Crystal record: SrAu6F8 (R-3)

SrAu6F8 was derived from SrAg6F8 (R-3) by replacing Ag by Au.

Method
The geometry is from r2SCAN (our DFT code, 500 eV cutoff) under symmetry constraints. Single-point runs followed with the hybrid HSE06 (VASP). Values from PBEsol (our DFT code) and the machine-learned potential PET-MAD-S 1.6 follow a separate relaxation.

Computing times, on virtual CPUs of a shared AMD EPYC server
Method | k-points | One run
r2SCAN (our DFT code) | 5×5×5 | 94 s on 1 CPU
PBEsol (our DFT code) | 5×5×5 | 56 s on 1 CPU
r2SCAN+D3(BJ) (our DFT code) | 5×5×5 | 67 s on 1 CPU
mTASK (VASP) | 5×5×5 | not given
B3LYP (our DFT code) | 3×3×3 | 73 s on 2 CPUs
HSE06 (VASP) | 3×3×3 | not given
PET-MAD-S 1.6 | n/a | under 1 s on 1 CPU
One run is the wall time to compute the 15-atom cell from scratch, at fixed geometry with those k-points, plus any analysis of its bands, orbitals and charges, which differs between methods.

A machine-learned potential finds that this structure, once disturbed, distorts and gains at least 86 meV per atom.

Structure
The crystal is trigonal (R-3). Its primitive cell in extended XYZ format, in Å:
15
Lattice="2.7862 2.9543 -4.8258 -5.5724 2.9543 0 2.7862 2.9543 4.8258" pbc="T T T"
F 0 6.272 0
F 0 2.591 0
F -0.803 4.847 -3.702
F 0.803 4.016 3.702
F 3.607 4.847 1.156
F -3.607 4.016 -1.156
F -2.804 4.847 2.546
F 2.804 4.016 -2.546
Sr 0 0 0
Au -1.905 5.314 -0.861
Au 1.905 3.549 0.861
Au 1.698 5.314 -1.22
Au -1.698 3.549 1.22
Au 0.207 5.314 2.081
Au -0.207 3.549 -2.081

Sr has 8 F at 2.51 to 2.59 Å.

Stability
At 0 K, PBEsol finds it unstable, with imaginary vibration at the zone centre (down to 122i cm⁻¹).

Properties
Property | r2SCAN | HSE06 | PBEsol | PET-MAD-S 1.6
Band gap (eV) | 0.00 | 0.82 | 0.00 | n/a
Formation energy (eV/atom) | −1.236 | n/a | −1.034 | −1.297
Volume per atom (Å³) | 15.89 | n/a | 15.63 | 15.97
Highest TO phonon at Γ (cm⁻¹) | n/a | n/a | 359 | 392

It has no band gap in r2SCAN. The hybrid B3LYP in our DFT code disagrees on the band gap, giving 1.19 eV.